Relaxed structures: InGa3Al2N6

Biaxial strain was applied to InGa3Al2N6 in the (11-20) plane. Positive strain is tensile. Indices refer to the conventional cell of the ordered crystal (P3m1). The atoms and the rest of the lattice relaxed, so that the only stress is the imposed one.

InGa3Al2N6 (P3m1), -1% biaxial strain in the (11-20) plane, relaxed in PBEsol (VASP):
{"group": "Cm", "cell": {"a": 5.505, "b": 3.234, "c": 15.581, "beta": 90.0}, "sites": [["Al", "2a", 0.0005, 0, 0.1637], ["Al", "2a", 0.1666, 0.5, 0.32], ["Ga", "2a", 0.0002, 0, 0.8392], ["Ga", "2a", 0.166, 0.5, 0.6752], ["Ga", "2a", 0.1661, 0.5, 0.0035], ["In", "2a", 0.0012, 0, 0.4973], ["N", "2a", 0.0015, 0, 0.6358], ["N", "2a", 0.0017, 0, 0.9637], ["N", "2a", 0.0018, 0, 0.2842], ["N", "2a", 0.1645, 0.5, 0.4394], ["N", "2a", 0.1647, 0.5, 0.7998], ["N", "2a", 0.1652, 0.5, 0.1282]]}

InGa3Al2N6 (P3m1), +1% biaxial strain in the (11-20) plane, relaxed in PBEsol (VASP):
{"group": "Cm", "cell": {"a": 5.616, "b": 3.19, "c": 15.896, "beta": 90.0}, "sites": [["Al", "2a", 0.0004, 0, 0.8358], ["Al", "2a", 0.3332, 0, 0.6792], ["Ga", "2a", 0.0003, 0, 0.1603], ["Ga", "2a", 0.3328, 0, 0.3244], ["Ga", "2a", 0.3328, 0, 0.9961], ["In", "2a", 0.0011, 0, 0.5024], ["N", "2a", 0.0013, 0, 0.3647], ["N", "2a", 0.0014, 0, 0.0368], ["N", "2a", 0.0015, 0, 0.7162], ["N", "2a", 0.3315, 0, 0.5608], ["N", "2a", 0.3317, 0, 0.2008], ["N", "2a", 0.332, 0, 0.8724]]}

InGa3Al2N6 (P3m1), +2% biaxial strain in the (11-20) plane, relaxed in PBEsol (VASP):
{"group": "Cm", "cell": {"a": 5.672, "b": 3.171, "c": 16.053, "beta": 90.0}, "sites": [["Al", "2a", 0.0006, 0, 0.8356], ["Al", "2a", 0.3331, 0, 0.6789], ["Ga", "2a", 0.0005, 0, 0.1602], ["Ga", "2a", 0.3324, 0, 0.3242], ["Ga", "2a", 0.3324, 0, 0.9959], ["In", "2a", 0.0021, 0, 0.5023], ["N", "2a", 0.0025, 0, 0.3649], ["N", "2a", 0.0026, 0, 0.037], ["N", "2a", 0.0027, 0, 0.7164], ["N", "2a", 0.3298, 0, 0.5609], ["N", "2a", 0.3303, 0, 0.201], ["N", "2a", 0.3308, 0, 0.8726]]}

InGa3Al2N6 (P3m1), +2% biaxial strain in the (11-20) plane, other dimensions held, relaxed in PBEsol (VASP):
{"group": "Cm", "cell": {"a": 5.672, "b": 3.21, "c": 16.053, "beta": 90.0}, "sites": [["Al", "2a", 0.0003, 0, 0.8357], ["Al", "2a", 0.3332, 0, 0.679], ["Ga", "2a", 0.0003, 0, 0.1603], ["Ga", "2a", 0.3328, 0, 0.9961], ["Ga", "2a", 0.3328, 0, 0.3244], ["In", "2a", 0.0013, 0, 0.5027], ["N", "2a", 0.0016, 0, 0.3648], ["N", "2a", 0.0016, 0, 0.0369], ["N", "2a", 0.0016, 0, 0.7162], ["N", "2a", 0.3312, 0, 0.5607], ["N", "2a", 0.3315, 0, 0.2009], ["N", "2a", 0.3318, 0, 0.8724]]}
